Relaxed structures: MgZn2Te3

The Mg and Zn atoms of MgZn2Te3 were arranged in different patterns on the sites that they share. All patterns used one cell of 12 atoms with 6 of these sites, and the atoms and the lattice relaxed.

MgZn2Te3 (Cc), relaxed in HSE06 (VASP):
{"group": "Cc", "cell": {"a": 7.651, "b": 13.281, "c": 7.638, "beta": 109.33}, "sites": [["Mg", "4a", 0.4999, 0.4148, 0.4995], ["Te", "4a", 0.1137, 0.4178, 0.3703], ["Te", "4a", 0.1291, 0.2567, 0.8712], ["Te", "4a", 0.1309, 0.0896, 0.384], ["Zn", "4a", 0.4989, 0.0831, 0.4998], ["Zn", "4a", 0.4996, 0.2469, 0]]}

MgZn2Te3 (Cc), relaxed in PBEsol (VASP):
{"group": "Cc", "cell": {"a": 7.581, "b": 13.172, "c": 7.56, "beta": 109.24}, "sites": [["Mg", "4a", 0.4998, 0.4145, 0.4989], ["Te", "4a", 0.1113, 0.4181, 0.3694], ["Te", "4a", 0.1303, 0.2582, 0.8705], ["Te", "4a", 0.1324, 0.0911, 0.386], ["Zn", "4a", 0.4989, 0.0831, 0.4998], ["Zn", "4a", 0.4995, 0.2462, 0.0001]]}

MgZn2Te3 (Imm2), relaxed in HSE06 (VASP):
{"group": "Imm2", "cell": {"a": 4.405, "b": 13.261, "c": 6.268}, "sites": [["Mg", "2b", 0, 0.5, 0.9976], ["Te", "2a", 0, 0, 0.7659], ["Te", "4d", 0, 0.3281, 0.7394], ["Zn", "4d", 0, 0.1686, 0.9974]]}

MgZn2Te3 (Cm), relaxed in HSE06 (VASP):
{"group": "Cm", "cell": {"a": 7.648, "b": 13.257, "c": 7.663, "beta": 109.43}, "sites": [["Mg", "4b", 0.4196, 0.3327, 0.9998], ["Te", "2a", 0.0437, 0.5, 0.371], ["Te", "2a", 0.0509, 0, 0.8679], ["Te", "4b", 0.0372, 0.3391, 0.8669], ["Te", "4b", 0.0461, 0.1676, 0.3849], ["Zn", "2a", 0.4187, 0.5, 0.4989], ["Zn", "2a", 0.4187, 0, 0.999], ["Zn", "4b", 0.418, 0.1643, 0.4986]]}

MgZn2Te3 (Cm), relaxed in PBEsol (VASP):
{"group": "Cm", "cell": {"a": 7.574, "b": 13.131, "c": 7.601, "beta": 109.41}, "sites": [["Mg", "4b", 0.4173, 0.3324, 0.9992], ["Te", "2a", 0.2854, 0.5, 0.1334], ["Te", "2a", 0.2944, 0, 0.63], ["Te", "4b", 0.2911, 0.3323, 0.6124], ["Te", "4b", 0.3016, 0.1597, 0.135], ["Zn", "2a", 0.4188, 0, 0.0007], ["Zn", "2a", 0.4198, 0.5, 0.5011], ["Zn", "4b", 0.42, 0.1639, 0.5019]]}

MgZn2Te3 (Cm), relaxed in r2SCAN (VASP):
{"group": "Cm", "cell": {"a": 7.623, "b": 13.211, "c": 7.642, "beta": 109.42}, "sites": [["Mg", "4b", 0.418, 0.3326, 0.0001], ["Te", "2a", 0.2861, 0.5, 0.1324], ["Te", "2a", 0.294, 0, 0.6294], ["Te", "4b", 0.2914, 0.3324, 0.6143], ["Te", "4b", 0.301, 0.1605, 0.1338], ["Zn", "2a", 0.4189, 0, 0.0009], ["Zn", "2a", 0.4189, 0.5, 0.5006], ["Zn", "4b", 0.4197, 0.1642, 0.5014]]}
